Relaxed structures: Pd5Sn

One point defect at a time was put into Pd5Sn: Pd vacancy (site 1 of 3); Sn-on-Pd antisite (site 1 of 3); Pd vacancy (site 3 of 3). The perfect cell has 36 atoms. Its lattice was held, and the atoms relaxed.

Pd5Sn (Cmmm), relaxed in r2SCAN+D3(BJ)-ATM:
{"group": "Cmmm", "cell": {"a": 4.044, "b": 11.361, "c": 4.041}, "sites": [["Pd", "2a", 0, 0, 0], ["Pd", "4i", 0, 0.3333, 0], ["Pd", "4j", 0, 0.1662, 0.5], ["Sn", "2c", 0, 0.5, 0.5]]}

A neutral Pd vacancy (site 1 of 3) in Pd5Sn (Cmmm), 36-atom cell, relaxed in r2SCAN:
{"group": "Cmmm", "cell": {"a": 11.416, "b": 12.189, "c": 8.083}, "sites": [["Pd", "2d", 0, 0, 0.5], ["Pd", "4g", 0.1704, 0.5, 0], ["Pd", "4h", 0.1677, 0.5, 0.5], ["Pd", "4i", 0, 0.3367, 0], ["Pd", "4j", 0, 0.3326, 0.5], ["Pd", "8o", 0.1604, 0, 0.245], ["Pd", "8p", 0.161, 0.1651, 0], ["Pd", "8q", 0.1663, 0.1662, 0.5], ["Pd", "16r", 0.1676, 0.3338, 0.2483], ["Sn", "4l", 0, 0.5, 0.2519], ["Sn", "8n", 0, 0.1666, 0.2482]]}

A neutral Pd vacancy (site 1 of 3) in Pd5Sn (Cmmm), 36-atom cell, relaxed in PBEsol:
{"group": "Cmmm", "cell": {"a": 11.427, "b": 12.045, "c": 7.991}, "sites": [["Pd", "2d", 0, 0, 0.5], ["Pd", "4g", 0.1703, 0.5, 0], ["Pd", "4h", 0.1676, 0.5, 0.5], ["Pd", "4i", 0, 0.3358, 0], ["Pd", "4j", 0, 0.3318, 0.5], ["Pd", "8o", 0.1624, 0, 0.2459], ["Pd", "8p", 0.1628, 0.1651, 0], ["Pd", "8q", 0.1672, 0.1661, 0.5], ["Pd", "16r", 0.1678, 0.3335, 0.2485], ["Sn", "4l", 0, 0.5, 0.2518], ["Sn", "8n", 0, 0.1655, 0.247]]}

A neutral Pd vacancy (site 1 of 3) in Pd5Sn (Cmmm), 36-atom cell, relaxed in r2SCAN+D3(BJ)-ATM:
{"group": "Cmmm", "cell": {"a": 11.361, "b": 12.133, "c": 8.082}, "sites": [["Pd", "2d", 0, 0, 0.5], ["Pd", "4g", 0.1705, 0.5, 0], ["Pd", "4h", 0.1679, 0.5, 0.5], ["Pd", "4i", 0, 0.3368, 0], ["Pd", "4j", 0, 0.3327, 0.5], ["Pd", "8o", 0.1603, 0, 0.2448], ["Pd", "8p", 0.161, 0.165, 0], ["Pd", "8q", 0.1663, 0.1662, 0.5], ["Pd", "16r", 0.1677, 0.3339, 0.2482], ["Sn", "4l", 0, 0.5, 0.2519], ["Sn", "8n", 0, 0.1667, 0.248]]}

A neutral Sn-on-Pd antisite (site 1 of 3) in Pd5Sn (Cmmm), 36-atom cell, relaxed in r2SCAN:
{"group": "Cmmm", "cell": {"a": 11.416, "b": 12.189, "c": 8.083}, "sites": [["Pd", "2d", 0, 0, 0.5], ["Pd", "4g", 0.1753, 0.5, 0], ["Pd", "4h", 0.1731, 0.5, 0.5], ["Pd", "4i", 0, 0.3419, 0], ["Pd", "4j", 0, 0.3437, 0.5], ["Pd", "8o", 0.1562, 0, 0.2477], ["Pd", "8p", 0.1562, 0.1679, 0], ["Pd", "8q", 0.1663, 0.1683, 0.5], ["Pd", "16r", 0.1706, 0.3369, 0.2474], ["Sn", "2a", 0, 0, 0], ["Sn", "4l", 0, 0.5, 0.2476], ["Sn", "8n", 0, 0.1827, 0.266]]}

A neutral Sn-on-Pd antisite (site 1 of 3) in Pd5Sn (Cmmm), 36-atom cell, relaxed in PBEsol:
{"group": "Cmmm", "cell": {"a": 11.427, "b": 12.045, "c": 7.991}, "sites": [["Pd", "2d", 0, 0, 0.5], ["Pd", "4g", 0.1751, 0.5, 0], ["Pd", "4h", 0.1731, 0.5, 0.5], ["Pd", "4i", 0, 0.3408, 0], ["Pd", "4j", 0, 0.3436, 0.5], ["Pd", "8o", 0.1575, 0, 0.2483], ["Pd", "8p", 0.1578, 0.168, 0], ["Pd", "8q", 0.167, 0.1682, 0.5], ["Pd", "16r", 0.1708, 0.3366, 0.2475], ["Sn", "2a", 0, 0, 0], ["Sn", "4l", 0, 0.5, 0.2475], ["Sn", "8n", 0, 0.182, 0.2658]]}

A neutral Sn-on-Pd antisite (site 1 of 3) in Pd5Sn (Cmmm), 36-atom cell, relaxed in r2SCAN+D3(BJ)-ATM:
{"group": "Cmmm", "cell": {"a": 11.361, "b": 12.133, "c": 8.082}, "sites": [["Pd", "2d", 0, 0, 0.5], ["Pd", "4g", 0.1758, 0.5, 0], ["Pd", "4h", 0.1734, 0.5, 0.5], ["Pd", "4i", 0, 0.342, 0], ["Pd", "4j", 0, 0.3437, 0.5], ["Pd", "8o", 0.1561, 0, 0.2478], ["Pd", "8p", 0.1563, 0.1679, 0], ["Pd", "8q", 0.1663, 0.1684, 0.5], ["Pd", "16r", 0.1706, 0.3369, 0.2474], ["Sn", "2a", 0, 0, 0], ["Sn", "4l", 0, 0.5, 0.2475], ["Sn", "8n", 0, 0.1826, 0.2658]]}

A neutral Pd vacancy (site 3 of 3) in Pd5Sn (Cmmm), 36-atom cell, relaxed in r2SCAN:
{"group": "Amm2", "cell": {"a": 8.083, "b": 12.189, "c": 11.416}, "sites": [["Pd", "2a", 0, 0, 0.167], ["Pd", "2b", 0.5, 0, 0.1764], ["Pd", "2b", 0.5, 0, 0.4941], ["Pd", "4c", 0.232, 0, 0.3421], ["Pd", "4c", 0.2447, 0, 0.6578], ["Pd", "4c", 0.2504, 0, 0.0017], ["Pd", "4d", 0, 0.1653, 0.9996], ["Pd", "4d", 0, 0.1669, 0.6644], ["Pd", "4e", 0.5, 0.1625, 0.0007], ["Pd", "4e", 0.5, 0.1663, 0.6639], ["Pd", "8f", 0.2495, 0.1708, 0.4992], ["Pd", "8f", 0.2496, 0.165, 0.1703], ["Pd", "8f", 0.2505, 0.1631, 0.8314], ["Sn", "2a", 0, 0, 0.8301], ["Sn", "2b", 0.5, 0, 0.8267], ["Sn", "4d", 0, 0.1678, 0.3362], ["Sn", "4e", 0.5, 0.1695, 0.3342]]}

A neutral Pd vacancy (site 3 of 3) in Pd5Sn (Cmmm), 36-atom cell, relaxed in PBEsol:
{"group": "Amm2", "cell": {"a": 7.991, "b": 12.045, "c": 11.427}, "sites": [["Pd", "2a", 0, 0, 0.1673], ["Pd", "2b", 0.5, 0, 0.1722], ["Pd", "2b", 0.5, 0, 0.4968], ["Pd", "4c", 0.2374, 0, 0.34], ["Pd", "4c", 0.245, 0, 0.6589], ["Pd", "4c", 0.2499, 0, 0.0017], ["Pd", "4d", 0, 0.1657, 0.0005], ["Pd", "4d", 0, 0.1667, 0.6642], ["Pd", "4e", 0.5, 0.1635, 0.0008], ["Pd", "4e", 0.5, 0.1665, 0.6641], ["Pd", "8f", 0.2493, 0.1696, 0.5002], ["Pd", "8f", 0.2493, 0.1654, 0.1687], ["Pd", "8f", 0.25, 0.1643, 0.8319], ["Sn", "2a", 0, 0, 0.8307], ["Sn", "2b", 0.5, 0, 0.8278], ["Sn", "4d", 0, 0.1667, 0.3368], ["Sn", "4e", 0.5, 0.1683, 0.3339]]}

A neutral Pd vacancy (site 3 of 3) in Pd5Sn (Cmmm), 36-atom cell, relaxed in r2SCAN+D3(BJ)-ATM:
{"group": "Amm2", "cell": {"a": 8.082, "b": 12.133, "c": 11.361}, "sites": [["Pd", "2a", 0, 0, 0.167], ["Pd", "2b", 0.5, 0, 0.1768], ["Pd", "2b", 0.5, 0, 0.4938], ["Pd", "4c", 0.2316, 0, 0.3423], ["Pd", "4c", 0.2445, 0, 0.6573], ["Pd", "4c", 0.2506, 0, 0.002], ["Pd", "4d", 0, 0.1652, 0.9996], ["Pd", "4d", 0, 0.1667, 0.664], ["Pd", "4e", 0.5, 0.1624, 0.001], ["Pd", "4e", 0.5, 0.1663, 0.6637], ["Pd", "8f", 0.2494, 0.1709, 0.4992], ["Pd", "8f", 0.2495, 0.165, 0.1704], ["Pd", "8f", 0.2505, 0.1629, 0.8313], ["Sn", "2a", 0, 0, 0.8301], ["Sn", "2b", 0.5, 0, 0.8268], ["Sn", "4d", 0, 0.1678, 0.3364], ["Sn", "4e", 0.5, 0.1698, 0.3343]]}
